TiMo2AlCo8 (P3m1)

This crystal was derived from TiTa2NbCo8 (P3m1; itself made from NbCo2 by substitution) by replacing Nb by Al, then replacing Ta by Mo.

The geometry is from PBEsol (GPAW, 650 eV cutoff) under symmetry constraints. Values from the machine-learned potential SevenNet-l3i5 follow a separate relaxation.

Computing times, on virtual CPUs of a shared server
Method | k-points | One run
PBEsol (GPAW) | 8×8×4 | 10 min on 8 CPUs
SevenNet-l3i5 | n/a | 1 s on 1 CPU
One run is the wall time to compute the 12-atom cell from scratch, at fixed geometry with those k-points, plus any analysis of its bands, orbitals and charges, which differs between methods.

The density of states is a broadened average over interpolated bands, and can be 20% or more from the value at the Fermi level itself. The spins were started parallel, and another order may lie lower.

The crystal is trigonal (P3m1). Its primitive cell in extended XYZ format, in Å:
12
Lattice="4.643 0 0 -2.3215 4.021 0 0 0 7.5115" pbc="T T T"
Ti 0 2.681 3.244
Co 0 0 3.769
Co 0 0 0.029
Co 3.457 0.685 1.881
Co 2.322 2.652 1.881
Co 1.186 0.685 1.881
Co -1.14 3.339 5.636
Co 0 1.365 5.636
Co 1.14 3.339 5.636
Al 0 2.681 0.418
Mo 2.322 1.34 4.325
Mo 2.322 1.34 6.976

Property | Method and value
Formation energy (eV/atom) | PBEsol gives −0.144, SevenNet-l3i5 gives −0.195
Spin moment per atom (μB) | PBEsol gives 0.36
Volume per atom (Å³) | PBEsol gives 11.69, SevenNet-l3i5 gives 12.11
Bulk modulus (GPa) | SevenNet-l3i5 gives 218
Density of states within 0.4 eV of E_F (states/eV per atom) | PBEsol gives 1.42

It has no band gap in PBEsol, and the states at the Fermi level are mainly Co d. The force field EAM disagrees on the bulk modulus, giving 152 GPa.

At 0 K, SevenNet-l3i5 finds no imaginary vibration in a supercell of 48 atoms.